Relaxed structures: Ta2W3Mo2

Biaxial strain was applied to Ta2W3Mo2 in the (0001) plane. Positive strain is tensile. Indices refer to the conventional cell of the ordered crystal (R-3m). The atoms and the rest of the lattice relaxed, so that the only stress is the imposed one.

Ta2W3Mo2 (R-3m), relaxed in PBEsol (our DFT code):
{"group": "R-3m", "cell": {"a": 4.486, "c": 19.31}, "sites": [["Mo", "6c", 0, 0, 0.2855], ["Ta", "6c", 0, 0, 0.4267], ["W", "3a", 0, 0, 0], ["W", "6c", 0, 0, 0.1445]]}

Ta2W3Mo2 (R-3m), relaxed in LDA (VASP):
{"group": "R-3m", "cell": {"a": 4.462, "c": 19.188}, "sites": [["Mo", "6c", 0, 0, 0.2855], ["Ta", "6c", 0, 0, 0.4268], ["W", "3a", 0, 0, 0], ["W", "6c", 0, 0, 0.1443]]}

Ta2W3Mo2 (R-3m), relaxed in HSE06 (our DFT code):
{"group": "R-3m", "cell": {"a": 4.489, "c": 19.481}, "sites": [["Mo", "6c", 0, 0, 0.2853], ["Ta", "6c", 0, 0, 0.4263], ["W", "3a", 0, 0, 0], ["W", "6c", 0, 0, 0.1452]]}

Ta2W3Mo2 (R-3m), relaxed in HSE12s (our DFT code):
{"group": "R-3m", "cell": {"a": 4.484, "c": 19.467}, "sites": [["Mo", "6c", 0, 0, 0.2853], ["Ta", "6c", 0, 0, 0.4262], ["W", "3a", 0, 0, 0], ["W", "6c", 0, 0, 0.1453]]}

Ta2W3Mo2 (R-3m), -2% biaxial strain in the (0001) plane, relaxed in r2SCAN (our DFT code):
{"group": "R-3m", "cell": {"a": 4.416, "c": 19.943}, "sites": [["Mo", "6c", 0, 0, 0.2855], ["Ta", "6c", 0, 0, 0.4267], ["W", "3a", 0, 0, 0], ["W", "6c", 0, 0, 0.145]]}

Ta2W3Mo2 (R-3m), -2% biaxial strain in the (0001) plane, relaxed in PBEsol (our DFT code):
{"group": "R-3m", "cell": {"a": 4.396, "c": 19.776}, "sites": [["Mo", "6c", 0, 0, 0.2856], ["Ta", "6c", 0, 0, 0.4268], ["W", "3a", 0, 0, 0], ["W", "6c", 0, 0, 0.1447]]}

Ta2W3Mo2 (R-3m), -2% biaxial strain in the (0001) plane, relaxed in HSE06 (our DFT code):
{"group": "R-3m", "cell": {"a": 4.399, "c": 19.942}, "sites": [["Mo", "6c", 0, 0, 0.2855], ["Ta", "6c", 0, 0, 0.4264], ["W", "3a", 0, 0, 0], ["W", "6c", 0, 0, 0.1452]]}

Ta2W3Mo2 (R-3m), -2% biaxial strain in the (0001) plane, relaxed in HSE12s (our DFT code):
{"group": "R-3m", "cell": {"a": 4.394, "c": 19.933}, "sites": [["Mo", "6c", 0, 0, 0.2855], ["Ta", "6c", 0, 0, 0.4264], ["W", "3a", 0, 0, 0], ["W", "6c", 0, 0, 0.1454]]}

Ta2W3Mo2 (R-3m), -1% biaxial strain in the (0001) plane, relaxed in r2SCAN (our DFT code):
{"group": "R-3m", "cell": {"a": 4.461, "c": 19.696}, "sites": [["Mo", "6c", 0, 0, 0.2855], ["Ta", "6c", 0, 0, 0.4266], ["W", "3a", 0, 0, 0], ["W", "6c", 0, 0, 0.1449]]}

Ta2W3Mo2 (R-3m), -1% biaxial strain in the (0001) plane, relaxed in PBEsol (our DFT code):
{"group": "R-3m", "cell": {"a": 4.441, "c": 19.526}, "sites": [["Mo", "6c", 0, 0, 0.2855], ["Ta", "6c", 0, 0, 0.4268], ["W", "3a", 0, 0, 0], ["W", "6c", 0, 0, 0.1446]]}

Ta2W3Mo2 (R-3m), -1% biaxial strain in the (0001) plane, relaxed in HSE06 (our DFT code):
{"group": "R-3m", "cell": {"a": 4.444, "c": 19.699}, "sites": [["Mo", "6c", 0, 0, 0.2854], ["Ta", "6c", 0, 0, 0.4263], ["W", "3a", 0, 0, 0], ["W", "6c", 0, 0, 0.1452]]}

Ta2W3Mo2 (R-3m), -1% biaxial strain in the (0001) plane, relaxed in HSE12s (our DFT code):
{"group": "R-3m", "cell": {"a": 4.439, "c": 19.688}, "sites": [["Mo", "6c", 0, 0, 0.2854], ["Ta", "6c", 0, 0, 0.4263], ["W", "3a", 0, 0, 0], ["W", "6c", 0, 0, 0.1453]]}

Ta2W3Mo2 (R-3m), +1% biaxial strain in the (0001) plane, relaxed in r2SCAN (our DFT code):
{"group": "R-3m", "cell": {"a": 4.552, "c": 19.26}, "sites": [["Mo", "6c", 0, 0, 0.2854], ["Ta", "6c", 0, 0, 0.4266], ["W", "3a", 0, 0, 0], ["W", "6c", 0, 0, 0.1447]]}

Ta2W3Mo2 (R-3m), +1% biaxial strain in the (0001) plane, relaxed in PBEsol (our DFT code):
{"group": "R-3m", "cell": {"a": 4.531, "c": 19.123}, "sites": [["Mo", "6c", 0, 0, 0.2854], ["Ta", "6c", 0, 0, 0.4267], ["W", "3a", 0, 0, 0], ["W", "6c", 0, 0, 0.1444]]}

Ta2W3Mo2 (R-3m), +1% biaxial strain in the (0001) plane, relaxed in HSE06 (our DFT code):
{"group": "R-3m", "cell": {"a": 4.534, "c": 19.265}, "sites": [["Mo", "6c", 0, 0, 0.2853], ["Ta", "6c", 0, 0, 0.4263], ["W", "3a", 0, 0, 0], ["W", "6c", 0, 0, 0.145]]}

Ta2W3Mo2 (R-3m), +1% biaxial strain in the (0001) plane, relaxed in HSE12s (our DFT code):
{"group": "R-3m", "cell": {"a": 4.529, "c": 19.25}, "sites": [["Mo", "6c", 0, 0, 0.2853], ["Ta", "6c", 0, 0, 0.4262], ["W", "3a", 0, 0, 0], ["W", "6c", 0, 0, 0.1451]]}

Ta2W3Mo2 (R-3m), +2% biaxial strain in the (0001) plane, relaxed in r2SCAN (our DFT code):
{"group": "R-3m", "cell": {"a": 4.597, "c": 19.086}, "sites": [["Mo", "6c", 0, 0, 0.2853], ["Ta", "6c", 0, 0, 0.4266], ["W", "3a", 0, 0, 0], ["W", "6c", 0, 0, 0.1446]]}

Ta2W3Mo2 (R-3m), +2% biaxial strain in the (0001) plane, relaxed in PBEsol (our DFT code):
{"group": "R-3m", "cell": {"a": 4.576, "c": 18.959}, "sites": [["Mo", "6c", 0, 0, 0.2854], ["Ta", "6c", 0, 0, 0.4267], ["W", "3a", 0, 0, 0], ["W", "6c", 0, 0, 0.1443]]}

Ta2W3Mo2 (R-3m), +2% biaxial strain in the (0001) plane, relaxed in LDA (VASP):
{"group": "R-3m", "cell": {"a": 4.551, "c": 18.834}, "sites": [["Mo", "6c", 0, 0, 0.2854], ["Ta", "6c", 0, 0, 0.4268], ["W", "3a", 0, 0, 0], ["W", "6c", 0, 0, 0.1442]]}

Ta2W3Mo2 (R-3m), +2% biaxial strain in the (0001) plane, relaxed in HSE06 (our DFT code):
{"group": "R-3m", "cell": {"a": 4.579, "c": 19.083}, "sites": [["Mo", "6c", 0, 0, 0.2853], ["Ta", "6c", 0, 0, 0.4263], ["W", "3a", 0, 0, 0], ["W", "6c", 0, 0, 0.1449]]}

Ta2W3Mo2 (R-3m), +2% biaxial strain in the (0001) plane, relaxed in HSE12s (our DFT code):
{"group": "R-3m", "cell": {"a": 4.574, "c": 19.066}, "sites": [["Mo", "6c", 0, 0, 0.2852], ["Ta", "6c", 0, 0, 0.4262], ["W", "3a", 0, 0, 0], ["W", "6c", 0, 0, 0.145]]}

Ta2W3Mo2 (R-3m), +2% biaxial strain in the (0001) plane, other dimensions held, relaxed in r2SCAN (our DFT code):
{"group": "R-3m", "cell": {"a": 4.597, "c": 19.463}, "sites": [["Mo", "6c", 0, 0, 0.2854], ["Ta", "6c", 0, 0, 0.4266], ["W", "3a", 0, 0, 0], ["W", "6c", 0, 0, 0.1448]]}

Ta2W3Mo2 (R-3m), +2% biaxial strain in the (0001) plane, other dimensions held, relaxed in PBEsol (our DFT code):
{"group": "R-3m", "cell": {"a": 4.576, "c": 19.31}, "sites": [["Mo", "6c", 0, 0, 0.2854], ["Ta", "6c", 0, 0, 0.4267], ["W", "3a", 0, 0, 0], ["W", "6c", 0, 0, 0.1445]]}

Ta2W3Mo2 (R-3m), +2% biaxial strain in the (0001) plane, other dimensions held, relaxed in HSE06 (our DFT code):
{"group": "R-3m", "cell": {"a": 4.579, "c": 19.481}, "sites": [["Mo", "6c", 0, 0, 0.2853], ["Ta", "6c", 0, 0, 0.4263], ["W", "3a", 0, 0, 0], ["W", "6c", 0, 0, 0.1452]]}

Ta2W3Mo2 (R-3m), +2% biaxial strain in the (0001) plane, other dimensions held, relaxed in HSE12s (our DFT code):
{"group": "R-3m", "cell": {"a": 4.574, "c": 19.467}, "sites": [["Mo", "6c", 0, 0, 0.2853], ["Ta", "6c", 0, 0, 0.4261], ["W", "3a", 0, 0, 0], ["W", "6c", 0, 0, 0.1453]]}
